Relaxed structures from a DFT study of Hf on Pb's site in PbTiO3 (P4mm)

They can include metastable forms and reference structures, such as a clean host or a free molecule. Learned potentials proposed many of the starting structures, and made any amorphous part.

A periodic cell (HfO36Pb11Ti12, charge +2), relaxed in r2SCAN:
60
Lattice="7.6846 -3.8423 4.4826 3.8423 7.6846 -4.4826 -3.8423 7.6846 4.4826" pbc="T T T"
Hf 3.826 7.666 -4.084
O 3.825 5.871 -2.86
Ti 5.77 5.753 -2.283
O 1.46 1.442 -0.647
O 1.909 5.784 -0.517
O 5.705 5.778 -0.528
O 1.931 9.607 -0.548
Pb 7.752 3.826 0.092
Pb -0.031 3.862 0.126
Pb 0.014 7.704 0.081
Pb 7.679 7.7 0.088
Pb 3.808 11.496 0.135
Pb 3.874 3.884 0.163
Pb 3.844 7.722 0.167
Pb -0.047 11.515 0.156
O 1.774 -0.025 1.623
O -0.02 1.795 1.602
O 9.732 3.84 1.615
O 7.734 5.708 1.646
O 5.836 -0.042 1.716
O 3.807 1.844 1.709
O 7.743 1.968 1.657
O 1.861 3.814 1.719
O 5.737 3.832 1.674
O 3.841 5.75 1.721
O 1.94 7.713 1.735
O 5.825 7.733 1.741
O 1.845 11.555 1.725
O -0.048 5.803 1.774
O -0.039 9.568 1.809
O 3.873 9.686 1.781
Ti 1.911 1.917 2.147
Ti 5.797 1.898 2.098
Ti 1.878 5.793 2.146
Ti 5.788 5.784 2.109
Ti 5.867 9.716 2.081
Ti 9.602 1.891 2.212
Ti 9.599 5.79 2.18
Ti 1.894 9.602 2.215
O 6.223 -2.379 3.787
O 5.829 1.894 3.849
O -2.385 6.209 3.818
O 6.252 10.093 3.783
O 1.861 1.864 3.898
O 1.923 5.842 3.901
O 5.834 5.773 3.861
O 1.911 9.575 3.971
Pb 3.887 3.863 4.341
Pb 3.812 7.659 4.546
Pb -0.009 7.647 4.603
O 3.858 1.934 5.921
O 1.942 3.86 5.919
O 3.867 5.754 5.943
O 5.731 3.846 5.967
O 5.774 0.008 6.23
O -0.005 5.771 6.271
O 5.783 7.678 6.28
Ti 5.675 2.025 6.596
Ti 2.033 5.677 6.564
Ti 5.687 5.665 6.623

A periodic cell (HfO69Pb22Ti23, charge +2), relaxed in r2SCAN:
115
Lattice="-11.5269 3.8423 0 0 -11.5269 4.4826 -3.8423 7.6846 8.9651" pbc="T T T"
Hf -11.523 3.838 0.391
O -1.777 0.003 1.614
O -11.522 2.057 1.618
O -9.738 3.841 1.6
O -3.804 -1.856 1.693
O -9.647 0.043 1.687
O -5.795 0.011 1.676
O -3.791 1.87 1.676
O -7.713 1.984 1.666
Ti -5.76 -1.91 2.129
Ti -5.759 1.927 2.103
Ti -9.619 -1.939 2.152
Ti -1.92 -1.93 2.179
Ti -9.584 1.923 2.167
Ti -1.91 1.936 2.159
O -10.062 -6.233 3.801
O -5.72 -5.798 3.928
O -1.895 -5.748 3.917
O -9.609 -1.902 3.905
O -5.782 -1.928 3.887
O -1.899 -1.898 3.928
O -1.891 1.938 3.911
O -9.589 1.952 3.916
O -5.766 1.955 3.857
O -9.592 5.757 3.901
Pb -7.71 -7.7 4.532
Pb -11.507 -3.851 4.54
Pb -3.86 -7.647 4.577
Pb -7.642 -3.786 4.58
Pb -3.818 -3.829 4.6
Pb -11.495 0.019 4.607
Pb -7.67 0.047 4.6
Pb -3.841 0.028 4.625
Pb -3.841 3.824 4.577
Pb -11.499 3.886 4.642
Pb -7.641 3.897 4.668
O -5.723 -7.7 6.104
O -1.853 -7.727 6.122
O -11.514 -5.898 6.084
O -7.719 -5.834 6.113
O -9.633 -3.883 6.136
O -5.781 -3.854 6.144
O -11.499 -1.921 6.135
O -7.69 -1.948 6.125
O -3.823 -5.79 6.152
O -1.903 -3.838 6.18
O -3.841 -1.922 6.186
O -9.579 0.014 6.206
O -5.775 0.019 6.177
O -11.494 1.941 6.197
O -3.842 1.92 6.202
O -7.664 1.958 6.203
O -13.444 3.864 6.185
O -9.58 3.876 6.234
O -11.523 5.788 6.23
O -5.717 3.895 6.278
O -7.64 5.826 6.302
O -13.48 7.728 6.276
Ti -9.59 -5.755 6.632
Ti -5.774 -5.784 6.566
Ti -1.881 -5.769 6.58
Ti -9.6 -1.913 6.61
Ti -5.766 -1.895 6.604
Ti -1.891 -1.894 6.616
Ti -5.658 5.87 6.597
Ti -9.582 1.942 6.664
Ti -5.753 1.954 6.677
Ti -13.444 5.79 6.671
Ti -9.587 5.784 6.697
O -5.804 -5.811 8.317
O -13.389 -1.964 8.331
O -5.285 6.239 8.303
O -13.904 10.066 8.295
O -9.599 -1.936 8.371
O -5.807 -1.889 8.356
O -5.765 1.912 8.434
O -13.399 1.96 8.371
O -9.571 1.957 8.429
O -13.443 5.752 8.432
O -9.633 5.798 8.457
Pb -3.829 -3.845 8.828
Pb -3.839 0.022 9.047
Pb -7.713 -3.833 9.07
Pb -11.477 -0.018 9.061
Pb -7.645 -0.045 9.138
Pb -11.565 3.801 9.126
Pb -7.727 3.776 9.112
Pb -3.836 3.857 9.075
Pb -11.498 7.626 9.088
Pb -7.645 7.688 9.054
Pb -11.545 -3.801 9.156
O -3.836 -5.729 10.423
O -5.722 -3.842 10.424
O -3.837 -1.948 10.428
O -13.467 -0.003 10.421
O -9.62 -3.829 10.698
O -9.562 -0.009 10.69
O -7.661 1.944 10.673
O -3.838 1.932 10.656
O -9.585 3.842 10.675
O -5.711 3.882 10.669
O -11.537 5.775 10.659
O -7.64 -1.967 10.762
O -11.556 -1.875 10.761
O -5.723 -0.038 10.753
O -11.55 1.88 10.766
O -13.475 3.804 10.755
Ti -5.661 -2.018 11.068
Ti -13.533 -1.828 11.07
Ti -13.535 1.822 11.06
Ti -9.613 1.904 11.135
Ti -5.741 1.904 11.127
Ti -9.592 -1.926 11.168
O -5.298 -2.388 12.776
O -9.59 -1.926 12.921

A periodic cell (HfO36Pb11Ti12, charge +2), relaxed in HSE06:
60
Lattice="7.6846 -3.8423 4.4826 3.8423 7.6846 -4.4826 -3.8423 7.6846 4.4826" pbc="T T T"
Hf 3.83 7.666 -4.075
O 3.823 5.869 -2.863
Ti 5.778 5.745 -2.283
O 1.481 1.465 -0.67
O 1.908 5.789 -0.565
O 5.71 5.776 -0.568
O 1.928 9.602 -0.595
Pb 7.735 3.827 0.12
Pb 0.012 7.706 0.117
Pb 7.674 7.702 0.123
Pb -0.029 3.877 0.169
Pb 3.876 3.889 0.185
Pb 3.848 7.725 0.198
Pb -0.043 11.504 0.195
Pb 3.815 11.492 0.17
O 1.776 -0.025 1.618
O -0.019 1.799 1.596
O 9.729 3.837 1.604
O 7.731 5.706 1.65
O 5.838 -0.043 1.711
O 3.807 1.85 1.701
O 7.735 1.967 1.659
O 1.866 3.819 1.715
O 5.734 3.829 1.666
O 3.843 5.754 1.711
O 1.944 7.714 1.728
O 5.824 7.729 1.739
O 1.847 11.553 1.723
O -0.046 5.812 1.772
O -0.042 9.562 1.802
O 3.875 9.684 1.776
Ti 1.916 1.924 2.145
Ti 5.793 1.896 2.107
Ti 5.787 5.782 2.118
Ti 5.866 9.71 2.094
Ti 9.592 1.883 2.201
Ti 1.88 5.798 2.154
Ti 9.593 5.792 2.172
Ti 1.892 9.599 2.213
O 6.207 -2.355 3.766
O 5.821 1.9 3.818
O 5.825 5.768 3.83
O -2.362 6.189 3.794
O 6.233 10.07 3.763
O 1.871 1.875 3.858
O 1.926 5.835 3.87
O 1.91 9.575 3.931
Pb 3.883 3.864 4.371
Pb 0.004 7.65 4.643
Pb 3.812 7.659 4.585
O 3.858 1.937 5.937
O 1.95 3.857 5.937
O 5.727 3.845 5.979
O 3.867 5.75 5.957
O 5.768 0.006 6.226
O -0.003 5.767 6.265
O 5.774 7.675 6.274
Ti 5.68 2.024 6.604
Ti 2.032 5.678 6.576
Ti 5.689 5.665 6.631

A periodic cell (HfO36Pb11Ti12, charge +1, net moment 1 μB), relaxed in HSE06:
60
Lattice="7.6846 -3.8423 4.4826 3.8423 7.6846 -4.4826 -3.8423 7.6846 4.4826" pbc="T T T"
Hf 3.855 7.694 -4.078
O 3.845 5.892 -2.861
Ti 5.785 5.749 -2.287
O 1.408 1.403 -0.563
O 1.919 5.783 -0.566
O 5.719 5.764 -0.567
O 1.936 9.6 -0.593
Pb 7.746 3.83 0.104
Pb 0.005 7.71 0.138
Pb 7.683 7.7 0.123
Pb -0.026 3.845 0.155
Pb 3.878 3.883 0.17
Pb 3.849 7.719 0.194
Pb -0.04 11.524 0.196
Pb 3.822 11.496 0.167
O 1.791 -0.024 1.649
O -0.026 1.802 1.638
O 9.726 3.854 1.591
O 7.721 5.7 1.647
O 5.811 -0.022 1.698
O 3.804 1.858 1.682
O 7.726 1.989 1.656
O 1.873 3.811 1.692
O 5.731 3.833 1.654
O 3.844 5.739 1.696
O 1.962 7.694 1.722
O 5.817 7.72 1.728
O 3.884 9.672 1.747
O 1.875 11.567 1.709
O -0.033 5.775 1.764
O 0.031 9.584 1.752
Ti 1.917 1.921 2.134
Ti 5.789 1.9 2.095
Ti 1.88 5.79 2.144
Ti 5.78 5.78 2.11
Ti 5.86 9.71 2.094
Ti 9.604 1.899 2.191
Ti 9.591 5.789 2.173
Ti 1.883 9.598 2.199
O 6.188 -2.338 3.78
O 1.882 1.878 3.85
O 5.81 1.886 3.806
O 5.815 5.76 3.827
O -2.356 6.184 3.805
O 6.231 10.076 3.763
O 1.915 5.827 3.858
O 1.901 9.581 3.926
Pb 3.897 3.877 4.411
Pb -0.024 7.659 4.628
Pb 3.813 7.662 4.6
O 3.843 1.911 5.942
O 1.93 3.848 5.943
O 3.809 5.764 5.948
O 5.74 3.791 5.97
O 5.768 -0.01 6.195
O -0.008 5.783 6.235
O 5.796 7.744 6.227
Ti 5.679 2.04 6.595
Ti 2.042 5.682 6.57
Ti 5.689 5.682 6.696

A periodic cell (HfO36Pb11Ti12, charge +2), relaxed in DD-RSH-CAM:
60
Lattice="7.6846 -3.8423 4.4826 3.8423 7.6846 -4.4826 -3.8423 7.6846 4.4826" pbc="T T T"
Hf 3.83 7.666 -4.08
O 3.823 5.869 -2.872
Ti 5.776 5.745 -2.29
O 1.483 1.466 -0.679
O 1.911 5.791 -0.586
O 5.707 5.776 -0.587
O 1.932 9.599 -0.617
Pb 7.731 3.827 0.138
Pb 0.01 7.707 0.132
Pb 7.669 7.71 0.142
Pb -0.028 3.885 0.184
Pb 3.879 3.895 0.199
Pb 3.847 7.726 0.207
Pb -0.041 11.496 0.212
Pb 3.82 11.485 0.189
O 1.775 -0.025 1.61
O -0.018 1.797 1.587
O 9.731 3.837 1.593
O 5.838 -0.044 1.71
O 3.806 1.853 1.7
O 7.733 1.966 1.666
O 1.868 3.821 1.717
O 5.734 3.83 1.665
O 7.73 5.709 1.656
O 3.844 5.758 1.707
O 1.945 7.713 1.729
O 5.825 7.73 1.736
O 1.849 11.55 1.729
O -0.044 5.815 1.769
O -0.043 9.56 1.8
O 3.877 9.682 1.773
Ti 1.915 1.924 2.138
Ti 5.791 1.896 2.108
Ti 5.787 5.782 2.118
Ti 5.868 9.711 2.099
Ti 9.592 1.883 2.193
Ti 1.882 5.8 2.155
Ti 9.595 5.792 2.163
Ti 1.891 9.597 2.215
O 6.203 -2.353 3.758
O 1.874 1.877 3.84
O 5.815 1.903 3.806
O 5.819 5.763 3.818
O -2.359 6.188 3.784
O 6.231 10.069 3.755
O 1.931 5.833 3.859
O 1.911 9.573 3.92
Pb 3.883 3.864 4.39
Pb 3.807 7.652 4.604
Pb 0.008 7.649 4.659
O 3.859 1.94 5.948
O 1.95 3.856 5.948
O 5.727 3.845 5.987
O 3.866 5.748 5.968
O 5.768 0.007 6.224
O -0.004 5.764 6.262
O 5.774 7.674 6.273
Ti 5.681 2.026 6.606
Ti 2.031 5.676 6.58
Ti 5.687 5.664 6.633

A periodic cell (HfO36Pb11Ti12, charge +1, net moment 1 μB), relaxed in DD-RSH-CAM:
60
Lattice="7.6846 -3.8423 4.4826 3.8423 7.6846 -4.4826 -3.8423 7.6846 4.4826" pbc="T T T"
Hf 3.864 7.697 -4.091
O 3.844 5.896 -2.865
Ti 5.78 5.748 -2.289
O 1.393 1.387 -0.559
O 1.929 5.792 -0.589
O 5.714 5.763 -0.581
O 1.944 9.594 -0.617
Pb 7.742 3.833 0.132
Pb 7.676 7.713 0.138
Pb -0.028 3.857 0.176
Pb 3.88 3.892 0.184
Pb 0.002 7.717 0.151
Pb 3.848 7.728 0.206
Pb -0.038 11.51 0.222
Pb 3.826 11.486 0.18
O -0.024 1.797 1.634
O 5.728 3.834 1.648
O 9.733 3.854 1.584
O 1.789 -0.026 1.651
O 5.812 -0.023 1.694
O 3.804 1.859 1.673
O 7.723 1.987 1.663
O 1.872 3.814 1.687
O 3.847 5.744 1.688
O 7.72 5.705 1.655
O 1.963 7.696 1.724
O 5.82 7.72 1.731
O 0.041 9.579 1.741
O 1.877 11.564 1.718
O -0.031 5.78 1.757
O 3.889 9.674 1.751
Ti 1.919 1.924 2.126
Ti 5.785 1.899 2.091
Ti 1.881 5.79 2.138
Ti 5.782 5.778 2.111
Ti 5.866 9.711 2.1
Ti 9.602 1.906 2.184
Ti 9.595 5.787 2.162
Ti 1.89 9.598 2.199
O 6.172 -2.325 3.772
O 1.886 1.882 3.829
O 5.798 1.888 3.789
O 1.918 5.819 3.84
O 5.804 5.754 3.813
O -2.344 6.174 3.798
O 6.227 10.074 3.758
O 1.905 9.583 3.911
Pb 3.902 3.881 4.421
Pb -0.017 7.655 4.649
Pb 3.812 7.651 4.623
O 3.847 1.916 5.958
O 1.93 3.849 5.959
O 5.737 3.777 5.97
O 3.795 5.757 5.95
O 5.768 -0.01 6.191
O -0.012 5.78 6.234
O 5.792 7.754 6.216
Ti 5.684 2.032 6.604
Ti 2.031 5.684 6.575
Ti 5.689 5.68 6.704
